Relaxed structures: Ca2TiSnO6

Hydrostatic pressure was applied to Ca2TiSnO6. The atoms and the lattice relaxed at each pressure.

Ca2TiSnO6 (Pmm2), at 4 GPa, relaxed in PBEsol (VASP):
{"group": "Pmm2", "cell": {"a": 3.895, "b": 7.753, "c": 4.029}, "sites": [["Ca", "2h", 0.5, 0.2621, 0.6588], ["O", "1a", 0, 0, 0.5605], ["O", "1b", 0, 0.5, 0.5558], ["O", "1c", 0.5, 0, 0.0057], ["O", "1d", 0.5, 0.5, 0.0454], ["O", "2g", 0, 0.2599, 0.0262], ["Sn", "1a", 0, 0, 0.0735], ["Ti", "1b", 0, 0.5, 0.1092]]}

Ca2TiSnO6 (Pmm2), at 8 GPa, relaxed in PBEsol (VASP):
{"group": "Pmm2", "cell": {"a": 3.871, "b": 7.707, "c": 3.975}, "sites": [["Ca", "2h", 0.5, 0.2626, 0.6494], ["O", "1a", 0, 0, 0.561], ["O", "1b", 0, 0.5, 0.5621], ["O", "1c", 0.5, 0, 0.0071], ["O", "1d", 0.5, 0.5, 0.0513], ["O", "2g", 0, 0.2597, 0.0298], ["Sn", "1a", 0, 0, 0.0722], ["Ti", "1b", 0, 0.5, 0.108]]}

Ca2TiSnO6 (Pmm2), at 16 GPa, relaxed in PBEsol (VASP):
{"group": "Pmm2", "cell": {"a": 3.828, "b": 7.623, "c": 3.899}, "sites": [["Ca", "2h", 0.5, 0.2629, 0.6345], ["O", "1a", 0, 0, 0.5618], ["O", "1b", 0, 0.5, 0.5708], ["O", "1c", 0.5, 0, 0.009], ["O", "1d", 0.5, 0.5, 0.0609], ["O", "2g", 0, 0.2595, 0.0354], ["Sn", "1a", 0, 0, 0.071], ["Ti", "1b", 0, 0.5, 0.1066]]}
